Relaxed structures: In2Al4AsPSb4

Shear strain was applied to In2Al4AsPSb4 between [001] and [010]. The strain is the decrease of the right angle between them, in hundredths of a radian. Indices refer to the conventional cell of the ordered crystal (Cm). On the hexagonal axes of the simpler crystal in which As and P aren't told apart, [001] is of the type <10-10> and [010] is of the type <11-20>. Only the atoms relaxed in the strained cells.

In2Al4AsPSb4 (Cm), relaxed in r2SCAN (VASP):
{"group": "Cm", "cell": {"a": 22.572, "b": 4.313, "c": 7.463, "beta": 109.27}, "sites": [["Al", "2a", 0.1617, 0, 0.4877], ["Al", "2a", 0.1618, 0.5, 0.0024], ["Al", "2a", 0.3298, 0, 0.9953], ["Al", "2a", 0.3312, 0.5, 0.4991], ["As", "2a", 0.1314, 0.5, 0.6308], ["In", "2a", 0.0076, 0.5, 0.5065], ["In", "2a", 0.0104, 0, 0.0116], ["P", "2a", 0.1312, 0, 0.1317], ["Sb", "2a", 0.2872, 0, 0.6189], ["Sb", "2a", 0.2876, 0.5, 0.1224], ["Sb", "2a", 0.4548, 0, 0.1194], ["Sb", "2a", 0.4554, 0.5, 0.6241]]}

In2Al4AsPSb4 (Cm), relaxed in vdW-DF2 (VASP):
{"group": "Cm", "cell": {"a": 23.326, "b": 4.457, "c": 7.709, "beta": 109.25}, "sites": [["Al", "2a", 0.1692, 0, 0.501], ["Al", "2a", 0.171, 0.5, 0.0056], ["Al", "2a", 0.3377, 0, 0.9952], ["Al", "2a", 0.3379, 0.5, 0.5138], ["As", "2a", 0.368, 0, 0.3692], ["In", "2a", 0.4894, 0.5, 0.9882], ["In", "2a", 0.4923, 0, 0.4936], ["P", "2a", 0.3683, 0.5, 0.8669], ["Sb", "2a", 0.0453, 0, 0.3768], ["Sb", "2a", 0.0462, 0.5, 0.8817], ["Sb", "2a", 0.2122, 0, 0.8768], ["Sb", "2a", 0.2126, 0.5, 0.3811]]}

In2Al4AsPSb4 (Cm), +1.12% shear strain between [001] and [010], relaxed in r2SCAN (VASP):
12
Lattice="0.0241 4.3131 0 -7.4623 -0.0418 0.002 3.7152 -2.1356 10.6538" pbc="T T T"
In -0.008 -0.008 0.221
In -3.711 2.128 0.163
P -0.005 0.004 2.795
As -3.716 2.142 2.8
Al -2.434 -0.011 3.447
Al 1.2 2.166 3.448
Sb -2.478 -0.011 6.121
Sb 1.242 2.166 6.127
Al -4.969 -0.035 7.03
Al -1.243 2.143 7.058
Sb 2.499 0.017 9.69
Sb -1.25 2.154 9.705

In2Al4AsPSb4 (Cm), +1.12% shear strain between [001] and [010], relaxed in PBEsol (VASP):
12
Lattice="0.024 4.3046 0 -7.4356 -0.0418 0.0044 3.6985 -2.1314 10.6212" pbc="T T T"
In -0.01 -0.01 0.235
In -3.696 2.121 0.175
P -0.004 0.007 2.792
As -3.705 2.14 2.8
Al -2.423 -0.01 3.424
Al 1.191 2.163 3.423
Sb -2.47 -0.013 6.096
Sb 1.234 2.16 6.103
Al -4.955 -0.036 7.006
Al -1.243 2.137 7.038
Sb 2.491 0.02 9.662
Sb -1.249 2.152 9.682

In2Al4AsPSb4 (Cm), +1.12% shear strain between [001] and [010], relaxed in vdW-DF2 (VASP):
12
Lattice="0.0249 4.4572 0 -7.7081 -0.0432 0.0034 3.8356 -2.207 11.01" pbc="T T T"
In -0.009 -0.011 0.233
In -3.831 2.2 0.172
P -0.012 0.001 2.902
As -3.835 2.212 2.908
Al -2.5 -0.011 3.572
Al 1.225 2.239 3.575
Sb -2.559 -0.014 6.331
Sb 1.278 2.236 6.339
Al -5.133 -0.036 7.247
Al -1.289 2.214 7.285
Sb 2.582 0.021 9.994
Sb -1.291 2.233 10.014

In2Al4AsPSb4 (Cm), +2.25% shear strain between [001] and [010], relaxed in r2SCAN (VASP):
12
Lattice="0.0485 4.3131 0 -7.4623 -0.084 0.002 3.703 -2.1145 10.6538" pbc="T T T"
In -0.008 -0.014 0.221
In -3.698 2.1 0.163
P -0.006 0.008 2.795
As -3.705 2.128 2.8
Al -2.434 -0.021 3.447
Al 1.213 2.177 3.449
Sb -2.478 -0.025 6.121
Sb 1.254 2.174 6.128
Al -4.969 -0.07 7.03
Al -1.231 2.128 7.058
Sb 2.499 0.036 9.69
Sb -1.238 2.151 9.705

In2Al4AsPSb4 (Cm), +2.25% shear strain between [001] and [010], relaxed in PBEsol (VASP):
12
Lattice="0.0483 4.3046 0 -7.4356 -0.0839 0.0044 3.6864 -2.1104 10.6212" pbc="T T T"
In -0.007 -0.021 0.237
In -3.681 2.094 0.178
P -0.005 0.012 2.793
As -3.695 2.127 2.802
Al -2.424 -0.021 3.423
Al 1.202 2.172 3.421
Sb -2.472 -0.025 6.096
Sb 1.244 2.169 6.102
Al -4.956 -0.072 7.005
Al -1.232 2.122 7.037
Sb 2.494 0.036 9.662
Sb -1.234 2.152 9.682

In2Al4AsPSb4 (Cm), +2.25% shear strain between [001] and [010], relaxed in vdW-DF2 (VASP):
12
Lattice="0.0501 4.4572 0 -7.7081 -0.0869 0.0034 3.8231 -2.1852 11.01" pbc="T T T"
In -0.009 -0.018 0.233
In -3.818 2.171 0.172
P -0.012 0.002 2.901
As -3.822 2.195 2.908
Al -2.499 -0.022 3.572
Al 1.238 2.25 3.575
Sb -2.559 -0.026 6.331
Sb 1.29 2.246 6.339
Al -5.133 -0.071 7.247
Al -1.276 2.201 7.285
Sb 2.581 0.041 9.994
Sb -1.279 2.23 10.014

In2Al4AsPSb4 (Cm), +3.38% shear strain between [001] and [010], relaxed in r2SCAN (VASP):
12
Lattice="0.0728 4.3131 0 -7.4623 -0.1263 0.002 3.6908 -2.0934 10.6538" pbc="T T T"
In -0.008 -0.022 0.222
In -3.686 2.07 0.163
P -0.006 0.012 2.795
As -3.693 2.113 2.8
Al -2.433 -0.032 3.447
Al 1.225 2.187 3.448
Sb -2.478 -0.036 6.121
Sb 1.266 2.183 6.127
Al -4.969 -0.105 7.03
Al -1.219 2.114 7.058
Sb 2.5 0.054 9.69
Sb -1.225 2.147 9.705

In2Al4AsPSb4 (Cm), +3.38% shear strain between [001] and [010], relaxed in PBEsol (VASP):
12
Lattice="0.0725 4.3046 0 -7.4356 -0.126 0.0044 3.6742 -2.0893 10.6212" pbc="T T T"
In -0.007 -0.028 0.238
In -3.669 2.067 0.179
P -0.005 0.016 2.794
As -3.683 2.112 2.803
Al -2.423 -0.033 3.421
Al 1.214 2.18 3.42
Sb -2.472 -0.037 6.095
Sb 1.256 2.178 6.101
Al -4.956 -0.108 7.005
Al -1.22 2.108 7.037
Sb 2.493 0.055 9.662
Sb -1.222 2.151 9.682

In2Al4AsPSb4 (Cm), +3.38% shear strain between [001] and [010], relaxed in vdW-DF2 (VASP):
12
Lattice="0.0752 4.4572 0 -7.7081 -0.1305 0.0034 3.8105 -2.1634 11.01" pbc="T T T"
In -0.009 -0.024 0.233
In -3.806 2.14 0.172
P -0.013 0.004 2.901
As -3.81 2.179 2.908
Al -2.498 -0.033 3.572
Al 1.252 2.261 3.575
Sb -2.559 -0.038 6.331
Sb 1.303 2.255 6.339
Al -5.133 -0.106 7.247
Al -1.264 2.189 7.285
Sb 2.581 0.059 9.994
Sb -1.267 2.224 10.014
